Cubic WMn from first principles

This crystal was modelled from WMn (Cmmm; itself made from W by substitution) by relaxing it anew from the CsCl type structure.

Method
Structure relaxed by PBEsol in the program VASP. Also run on that structure: r2SCAN (VASP). Relaxed separately: the machine-learned potential PET-OMat-S.

Computing times, on virtual CPUs of a shared server
Method | k-points | One run
PBEsol (VASP) | 13×13×13 | 37 s on 1 CPU
r2SCAN (VASP) | 13×13×13 | 76 s on 1 CPU
PET-OMat-S | n/a | under 1 s on 1 CPU
One run is the wall time to compute the 2-atom cell from scratch, at fixed geometry with those k-points, plus any analysis of its bands, orbitals and charges, which differs between methods.

The density of states is a broadened average over interpolated bands, and can be 20% or more from the value at the Fermi level itself. PBEsol: This metal's shear constants change too much with the k-mesh or smearing to give. The formation energy's elemental references include antiferromagnetic fcc Mn. Bulk WMn (CsCl type) was computed with parallel spins. At its relaxed geometry under PBEsol, the lower of two antiparallel starts ends about 20 meV per magnetic atom lower, so the moment, gap and stability given are not the ground state's.

Structure
The crystal is cubic (Pm-3m). Its primitive cell in extended XYZ format, in Å:
2
Lattice="2.9707 0 0 0 2.9707 0 0 0 2.9707" pbc="T T T"
Mn 0 0 0
W 1.485 1.485 1.485

Properties
Property | PBEsol | PET-OMat-S | r2SCAN
Formation energy (eV/atom) | 0.110 | 0.095 | n/a
Spin moment per atom (μB) | 0.29 | n/a | 0.65
Volume per atom (Å³) | 13.11 | 13.50 | n/a
Bulk modulus (GPa) | 290 | 238 | n/a
Density of states at E_F (states/eV per atom) | 1.50 | n/a | 0.96
Highest phonon at Γ (cm⁻¹) | 154 | 143 | n/a

It has no band gap in PBEsol, and the states at the Fermi level are mainly Mn d and W d. With 18×18×18 k-points in place of 13×13×13, PBEsol gives a spin moment per atom of 0.24 μB.

Stability
At 0 K, PBEsol finds no imaginary vibration at the zone centre. In PBEsol it is unstable against its elements.